Ba3NbSn2O9 (P-3m1)

This crystal was built from BaSnO3 (Pm-3m) by replacing 33.3% of the Sn by Nb in an ordered pattern.

Structure relaxed by r2SCAN in the program VASP. Also run on that structure: the hybrid HSE06 (VASP). Relaxed separately: PBEsol (VASP) and the machine-learned potential SevenNet-0.

Computing times, on virtual CPUs of a shared Intel Xeon server
Method | k-points | One run
r2SCAN (VASP) | 7×7×5 | not given
r2SCAN (GPAW) | 7×7×5 | 10 min on 8 CPUs
PBEsol (VASP) | 7×7×5 | not given
TASK (VASP) | 7×7×5 | not given
HSE06 (VASP) | 6×6×6 | not given
SevenNet-0 | n/a | under 1 s on 1 CPU
One run is the wall time to compute the 15-atom cell from scratch, at fixed geometry with those k-points, plus any analysis of its bands, orbitals and charges, which differs between methods. HSE06 (VASP) takes its exact exchange from every second k-point along each axis.

HSE06 tends to make a metal's bands too wide and its moments too large, so a GGA is often nearer to measurement. The density of states is a broadened average over interpolated bands, and can be 20% or more from the value at the Fermi level itself. A review of the runs doubts the density of states from r2SCAN (VASP) and TASK (VASP), as the average over energy may be far from the value at the Fermi level itself, and can even change the other way.

data_Ba3NbSn2O9
_symmetry_space_group_name_H-M 'P-3m1'
_symmetry_Int_Tables_number 164
_cell_length_a 5.909
_cell_length_b 5.909
_cell_length_c 7.265
_cell_angle_alpha 90
_cell_angle_beta 90
_cell_angle_gamma 120
loop_
_atom_site_label
_atom_site_fract_x
_atom_site_fract_y
_atom_site_fract_z
O1 0.1611 0.3221 0.3433
O2 0 0.5 0
Nb1 0 0 0.5
Sn1 0.3333 0.6667 0.1672
Ba1 0.6667 0.3333 0.3275
Ba2 0 0 0

At 0 K, SevenNet-0 finds no imaginary vibration in a supercell of 60 atoms.

Property | Method and value
Formation energy (eV/atom) | r2SCAN gives −2.679, PBEsol gives −2.535, SevenNet-0 gives −2.431
Volume per atom (Å³) | r2SCAN gives 14.65, PBEsol gives 14.48, SevenNet-0 gives 14.98
Bulk modulus (GPa) | SevenNet-0 gives 105
Density of states within 0.4 eV of E_F (states/eV per atom) | r2SCAN gives 0.27, HSE06 gives 0.13, PBEsol gives 0.20

It has no band gap in r2SCAN, and the states at the Fermi level are mainly Nb d, Sn s and O p. It has none in HSE06 either.